Relaxed structures: MgHf4In5

Films of MgHf4In5 with (101) faces were cut to different thicknesses. Each has the bulk's composition, and bare surfaces. Indices refer to the conventional cell of the ordered crystal (P4/mmm). On the tetragonal axes of the simpler crystal in which Mg and Hf aren't told apart, (101) is of the type {501}. The in-plane lattice was held at the bulk's, and all atoms relaxed.

MgHf4In5 (P4/mmm), relaxed in r2SCAN+D3(BJ):
{"group": "P4/mmm", "cell": {"a": 3.093, "c": 22.143}, "sites": [["Hf", "2g", 0, 0, 0.2016], ["Hf", "2g", 0, 0, 0.3992], ["In", "1d", 0.5, 0.5, 0.5], ["In", "2h", 0.5, 0.5, 0.101], ["In", "2h", 0.5, 0.5, 0.3006], ["Mg", "1a", 0, 0, 0]]}

The (101) surface of MgHf4In5 (P4/mmm), 6.1 Å film, relaxed in r2SCAN:
20
Lattice="22.4988 0 0 0 3.1085 0 0 0 18.497" pbc="T T F"
Hf 12.295 0 5.909
Hf 16.671 0 6.052
In 10.009 1.554 7.105
In 18.993 1.554 7.077
In 14.464 1.554 7.358
Mg 21.534 0 7.744
In 6.75 1.554 8.089
In 1.782 1.554 8.408
Hf 12.182 0 8.878
Hf 16.772 0 9.034
Hf 4.44 0 9.464
Hf 9.03 0 9.619
In 19.43 1.554 10.089
In 14.462 1.554 10.408
Mg 22.177 0 10.753
In 6.748 1.554 11.139
In 2.219 1.554 11.42
In 11.203 1.554 11.392
Hf 4.542 0 12.445
Hf 8.917 0 12.588

The (101) surface of MgHf4In5 (P4/mmm), 6.1 Å film, relaxed in PBEsol:
20
Lattice="22.319 0 0 0 3.0854 0 0 0 18.497" pbc="T T F"
Hf 12.168 0 5.929
Hf 16.506 0 6.078
In 9.882 1.543 7.114
In 18.817 1.543 7.109
In 14.316 1.543 7.386
Mg 21.382 0 7.741
In 6.737 1.543 8.073
In 1.809 1.543 8.396
Hf 12.052 0 8.862
Hf 16.588 0 9.034
Hf 4.454 0 9.463
Hf 8.991 0 9.635
In 19.233 1.543 10.101
In 14.306 1.543 10.424
Mg 21.98 0 10.756
In 6.727 1.543 11.111
In 2.226 1.543 11.388
In 11.161 1.543 11.383
Hf 4.537 0 12.419
Hf 8.875 0 12.568

The (101) surface of MgHf4In5 (P4/mmm), 9.2 Å film, relaxed in r2SCAN:
30
Lattice="22.4988 0 0 0 3.1085 0 0 0 21.5523" pbc="T T F"
Hf 13.027 0 6.626
In 2.028 1.554 6.666
Hf 17.578 0 7.132
In 6.349 1.554 7.268
Mg 22.093 0 7.565
In 10.637 1.554 7.612
In 15.17 1.554 8.062
Hf 4.015 0 8.491
In 19.663 1.554 8.651
Hf 8.355 0 9.001
Hf 12.769 0 9.503
In 1.586 1.554 9.704
Hf 17.188 0 9.996
In 5.986 1.554 10.304
Mg 21.641 0 10.776
In 10.392 1.554 10.776
In 14.798 1.554 11.248
Hf 3.596 0 11.556
In 19.198 1.554 11.849
Hf 8.015 0 12.049
Hf 12.428 0 12.552
In 1.12 1.554 12.901
Hf 16.768 0 13.061
In 5.614 1.554 13.49
In 10.146 1.554 13.94
Mg 21.19 0 13.987
In 14.435 1.554 14.284
Hf 3.205 0 14.421
Hf 7.757 0 14.926
In 18.756 1.554 14.886

The (101) surface of MgHf4In5 (P4/mmm), 9.2 Å film, relaxed in PBEsol:
30
Lattice="22.319 0 0 0 3.0854 0 0 0 21.5523" pbc="T T F"
Hf 12.895 0 6.631
In 2.061 1.543 6.716
Hf 17.423 0 7.144
In 6.303 1.543 7.3
Mg 21.926 0 7.569
In 10.517 1.543 7.625
In 15.024 1.543 8.063
Hf 4.006 0 8.56
In 19.499 1.543 8.667
Hf 8.275 0 9.043
Hf 12.654 0 9.485
In 1.592 1.543 9.735
Hf 17.025 0 9.97
In 5.955 1.543 10.344
Mg 21.468 0 10.776
In 10.309 1.543 10.776
In 14.662 1.543 11.208
Hf 3.592 0 11.582
In 19.026 1.543 11.817
Hf 7.964 0 12.067
Hf 12.343 0 12.509
In 1.119 1.543 12.886
Hf 16.612 0 12.992
In 5.594 1.543 13.489
In 10.1 1.543 13.928
Mg 21.01 0 13.983
In 14.315 1.543 14.252
Hf 3.194 0 14.408
In 18.556 1.543 14.836
Hf 7.723 0 14.921

The (101) surface of MgHf4In5 (P4/mmm), 12.2 Å film, relaxed in r2SCAN:
40
Lattice="22.4988 0 0 0 3.1085 0 0 0 24.6075" pbc="T T F"
Hf 12.97 0 6.609
In 2.015 1.554 6.68
Hf 17.51 0 7.098
In 6.304 1.554 7.226
Mg 22.071 0 7.592
In 10.587 1.554 7.599
In 15.106 1.554 8.06
Hf 4 0 8.481
In 19.597 1.554 8.626
Hf 8.293 0 8.95
Hf 12.727 0 9.513
In 1.586 1.554 9.706
Hf 17.141 0 9.987
In 5.959 1.554 10.303
Mg 21.614 0 10.727
In 10.323 1.554 10.75
In 14.761 1.554 11.237
Hf 3.57 0 11.603
In 19.222 1.554 11.8
Hf 7.976 0 12.095
Hf 12.378 0 12.512
In 1.133 1.554 12.807
Hf 16.785 0 13.004
In 5.594 1.554 13.37
Mg 21.239 0 13.88
In 10.032 1.554 13.858
In 14.396 1.554 14.305
Hf 3.214 0 14.621
In 18.769 1.554 14.902
Hf 7.628 0 15.095
Hf 12.062 0 15.658
In 0.758 1.554 15.981
Hf 16.354 0 16.127
In 5.249 1.554 16.548
Mg 20.782 0 17.015
In 9.767 1.554 17.009
In 14.051 1.554 17.382
Hf 2.845 0 17.509
In 18.34 1.554 17.928
Hf 7.385 0 17.998

The (101) surface of MgHf4In5 (P4/mmm), 12.2 Å film, relaxed in PBEsol:
40
Lattice="22.319 0 0 0 3.0854 0 0 0 24.6075" pbc="T T F"
Hf 12.837 0 6.639
In 2.06 1.543 6.737
Hf 17.348 0 7.129
In 6.256 1.543 7.266
Mg 21.913 0 7.584
In 10.457 1.543 7.61
In 14.96 1.543 8.085
Hf 3.99 0 8.562
In 19.442 1.543 8.632
Hf 8.205 0 9.007
Hf 12.592 0 9.513
In 1.582 1.543 9.745
Hf 17 0 9.983
In 5.915 1.543 10.357
Mg 21.447 0 10.721
In 10.229 1.543 10.762
In 14.628 1.543 11.211
Hf 3.55 0 11.646
In 19.067 1.543 11.788
Hf 7.916 0 12.119
Hf 12.277 0 12.488
In 1.125 1.543 12.82
Hf 16.642 0 12.962
In 5.564 1.543 13.397
In 9.963 1.543 13.845
Mg 21.064 0 13.886
In 14.277 1.543 14.251
Hf 3.192 0 14.625
In 18.61 1.543 14.863
Hf 7.6 0 15.095
Hf 11.987 0 15.601
Hf 16.202 0 16.046
In 0.75 1.543 15.976
In 5.232 1.543 16.522
Mg 20.598 0 17.024
In 9.735 1.543 16.998
In 13.936 1.543 17.341
Hf 2.844 0 17.479
In 18.132 1.543 17.871
Hf 7.356 0 17.968

The (101) surface of MgHf4In5 (P4/mmm), 12.2 Å film, relaxed in r2SCAN+D3(BJ):
40
Lattice="22.3578 0 0 0 3.0928 0 0 0 24.6075" pbc="T T F"
Hf 12.909 0 6.612
In 2.002 1.546 6.68
Hf 17.426 0 7.115
In 6.282 1.546 7.219
Mg 21.933 0 7.612
In 10.521 1.546 7.588
In 15.027 1.546 8.084
Hf 3.984 0 8.479
In 19.493 1.546 8.666
Hf 8.248 0 8.962
Hf 12.647 0 9.515
In 1.576 1.546 9.701
Hf 17.047 0 10.004
In 5.925 1.546 10.304
Mg 21.486 0 10.74
In 10.26 1.546 10.755
In 14.671 1.546 11.243
Hf 3.547 0 11.597
In 19.111 1.546 11.819
Hf 7.927 0 12.098
Hf 12.3 0 12.509
In 1.116 1.546 12.788
Hf 16.68 0 13.011
In 5.557 1.546 13.365
Mg 21.099 0 13.868
In 9.967 1.546 13.853
In 14.302 1.546 14.303
Hf 3.18 0 14.603
In 18.651 1.546 14.906
Hf 7.58 0 15.093
Hf 11.979 0 15.646
In 0.734 1.546 15.942
Hf 16.243 0 16.128
In 5.2 1.546 16.523
Mg 20.652 0 16.996
In 9.707 1.546 17.019
In 13.946 1.546 17.388
Hf 2.801 0 17.492
In 18.225 1.546 17.928
Hf 7.318 0 17.995
